Relaxed structures: PbSnI6

Sheets with different numbers of (0001) layers were taken from layered PbSnI6, stacked as in the bulk. Indices refer to the conventional cell of the ordered crystal (R3). Each sheet stands free in vacuum, and its atoms and in-plane lattice relaxed.

PbSnI6 (R3), relaxed in r2SCAN+D3(BJ) (VASP):
{"group": "R3", "cell": {"a": 7.629, "c": 20.14}, "sites": [["I", "9b", 0.0147, 0.7026, 0.4198], ["I", "9b", 0.0462, 0.3458, 0.9158], ["Pb", "3a", 0, 0, 0.6597], ["Sn", "3a", 0, 0, 0.3337]]}

PbSnI6 (R3), relaxed in rev-vdW-DF2 (Quantum ESPRESSO):
{"group": "R3", "cell": {"a": 7.574, "c": 19.951}, "sites": [["I", "9b", 0.0065, 0.3759, 0.4198], ["I", "9b", 0.0284, 0.6758, 0.2448], ["Pb", "3a", 0, 0, 0.34], ["Sn", "3a", 0, 0, 0.6663]]}

PbSnI6 (R3), relaxed in LDA (CP2K):
{"group": "R3", "cell": {"a": 7.423, "c": 19.376}, "sites": [["I", "9b", 0.0044, 0.3721, 0.4216], ["I", "9b", 0.0275, 0.6773, 0.2431], ["Pb", "3a", 0, 0, 0.339], ["Sn", "3a", 0, 0, 0.6669]]}

A sheet of PbSnI6 (R3), 1 layer, relaxed in r2SCAN+D3(BJ) (VASP):
8
Lattice="7.634 0 0 -3.817 6.6112 0 0 0 16.5005" pbc="T T F"
I -1.087 2.354 6.507
I 2.322 4.493 6.507
I -1.235 6.376 6.507
Pb 3.817 2.204 8.211
Sn 0 4.407 8.229
I 1.125 2.375 9.956
I -2.322 4.449 9.956
I 1.197 6.398 9.956

A sheet of PbSnI6 (R3), 1 layer, relaxed in rev-vdW-DF2 (Quantum ESPRESSO):
8
Lattice="7.5667 0 0 -3.7834 6.553 0 0 0 16.5005" pbc="T T F"
I -1.058 2.284 6.491
I 2.334 4.495 6.491
I -1.276 6.327 6.491
Pb 3.783 2.184 8.199
Sn 0 4.369 8.231
I 1.116 2.317 9.975
I -2.335 4.428 9.975
I 1.219 6.361 9.975

A sheet of PbSnI6 (R3), 1 layer, relaxed in LDA (CP2K):
8
Lattice="7.345 0 0 -3.6725 6.3609 0 0 0 16.5005" pbc="T T F"
I -1.045 2.189 6.506
I 2.299 4.362 6.506
I -1.254 6.171 6.506
Pb 3.672 2.12 8.218
Sn 0 4.241 8.229
I 1.067 2.202 9.954
I -2.299 4.336 9.954
I 1.233 6.184 9.954

A sheet of PbSnI6 (R3), 2 layers, relaxed in r2SCAN+D3(BJ) (VASP):
16
Lattice="7.6334 0 0 -3.8167 6.6107 0 0 0 23.1455" pbc="T T F"
I -1.026 2.314 6.475
I 2.326 4.565 6.475
I -1.3 6.343 6.475
Pb 3.817 2.204 8.111
Sn 0 4.407 8.179
I 1.191 2.421 9.925
I -2.316 4.369 9.925
I 1.125 6.432 9.925
I 2.315 0.235 13.224
I 6.272 1.887 13.224
I 2.863 4.488 13.224
Pb 0 4.407 14.756
Sn 0 0 14.933
I 1.066 2.072 16.655
I -2.555 4.652 16.655
I 1.489 6.497 16.655

A sheet of PbSnI6 (R3), 2 layers, relaxed in rev-vdW-DF2 (Quantum ESPRESSO):
16
Lattice="7.5718 0 0 -3.7859 6.5574 0 0 0 23.1455" pbc="T T F"
I -1.007 2.25 6.493
I 2.341 4.56 6.493
I -1.334 6.305 6.493
Pb 3.786 2.186 8.137
Sn 0 4.372 8.215
I 1.182 2.362 9.989
I -2.331 4.353 9.989
I 1.149 6.4 9.989
I 2.331 0.246 13.16
I 6.194 1.896 13.16
I 2.833 4.416 13.16
Pb 0 4.372 14.733
Sn 0 0 14.897
I 1.114 2.065 16.637
I -2.554 4.56 16.637
I 1.44 6.49 16.637

A sheet of PbSnI6 (R3), 2 layers, relaxed in LDA (CP2K):
16
Lattice="7.3917 0 0 -3.6958 6.4014 0 0 0 23.1455" pbc="T T F"
I -0.956 2.151 6.617
I 2.311 4.498 6.617
I -1.355 6.154 6.617
Pb 3.696 2.134 8.2
Sn 0 4.268 8.307
I 1.197 2.303 10.066
I -2.3 4.214 10.066
I 1.103 6.286 10.066
I 2.306 0.212 13.073
I 6.056 1.891 13.073
I 2.726 4.299 13.073
Pb 0 4.268 14.69
Sn 0 0 14.787
I 1.121 2.016 16.523
I -2.51 4.422 16.523
I 1.389 6.364 16.523
